Relaxed structures: OsB2

In OsB2, one B atom in 16 was replaced by C or P. All runs used one cell of 24 atoms, in which the atoms and the lattice relaxed.

OsB2 (Pmmn), relaxed in PBE (VASP):
{"group": "Pmmn", "origin": 2, "cell": {"a": 2.889, "b": 4.704, "c": 4.093}, "sites": [["B", "4e", 0.25, 0.0559, 0.3621], ["Os", "2a", 0.25, 0.25, 0.8451]]}

OsB2 (Pmmn), relaxed in LAK (VASP):
{"group": "Pmmn", "origin": 2, "cell": {"a": 2.893, "b": 4.702, "c": 4.1}, "sites": [["B", "4e", 0.25, 0.056, 0.3626], ["Os", "2a", 0.25, 0.25, 0.842]]}

C substituting for B in OsB2 (Pmmn), 1 in 16, relaxed in PBE (VASP):
24
Lattice="0 4.6692 4.0935 0 -4.6939 4.122 5.7628 0.0124 -4.1078" pbc="T T T"
B 4.325 -1.433 -1.487
B 4.328 1.459 -1.491
Os 2.872 0.026 -0.643
Os 4.333 -2.343 0.647
Os 4.333 2.304 0.632
B 2.885 -3.781 1.489
B 0 -0.931 1.498
B 2.869 -0.915 1.49
B 0 0.894 1.475
B 2.878 0.9 1.475
B 2.894 3.766 1.475
B 1.434 -3.247 2.641
B 1.438 -1.445 2.621
B 4.338 -1.429 2.612
B 1.435 1.447 2.617
B 4.329 1.435 2.627
B 1.425 3.252 2.598
Os 0 0.019 3.425
Os 2.891 0.014 3.465
Os 1.43 2.291 4.739
Os 1.43 -2.356 4.755
C 0 -0.889 5.636
B 0 0.8 5.596
Os 0 -0.012 7.618

P substituting for B in OsB2 (Pmmn), 1 in 16, relaxed in PBE (VASP):
24
Lattice="0 4.7177 4.0496 0 -4.8118 4.1581 5.9153 0.047 -4.1038" pbc="T T T"
B 4.393 1.489 -1.511
B 4.46 -1.419 -1.44
Os 2.953 0.024 -0.626
Os 4.5 2.371 0.632
Os 4.227 -2.487 0.662
B 0 0.949 1.377
B 2.899 -0.956 1.511
B 0 -0.924 1.528
B 3.031 0.869 1.496
B 3.017 3.808 1.457
B 2.885 -3.896 1.55
B 1.522 1.442 2.593
B 4.441 1.455 2.62
B 1.595 3.245 2.623
B 1.474 -3.31 2.674
B 1.456 -1.466 2.664
B 4.321 -1.52 2.678
Os 0 0.143 3.403
Os 2.963 -0.023 3.478
Os 1.415 2.324 4.736
Os 1.688 -2.534 4.766
P 0 -1.094 5.405
B 0 0.949 5.612
Os 0 -0.097 7.567

P substituting for B in OsB2 (Pmmn), 1 in 16, relaxed in LAK (VASP):
24
Lattice="0 4.71 4.0542 0 -4.8129 4.1733 5.9188 0.0515 -4.1137" pbc="T T T"
B 4.401 1.49 -1.515
B 4.454 -1.417 -1.449
Os 2.951 0.033 -0.644
Os 4.499 2.362 0.642
Os 4.245 -2.49 0.679
B 0 0.933 1.393
B 2.907 -0.959 1.518
B 0 -0.934 1.536
B 3.023 0.864 1.494
B 3.012 3.802 1.458
B 2.896 -3.898 1.554
B 1.518 1.438 2.598
B 4.438 1.457 2.624
B 1.593 3.243 2.618
B 1.481 -3.304 2.684
B 1.465 -1.469 2.665
B 4.325 -1.519 2.678
Os 0 0.127 3.405
Os 2.968 -0.019 3.47
Os 1.674 -2.541 4.793
Os 1.42 2.311 4.756
P 0 -1.089 5.441
B 0 0.942 5.62
Os 0 -0.082 7.574
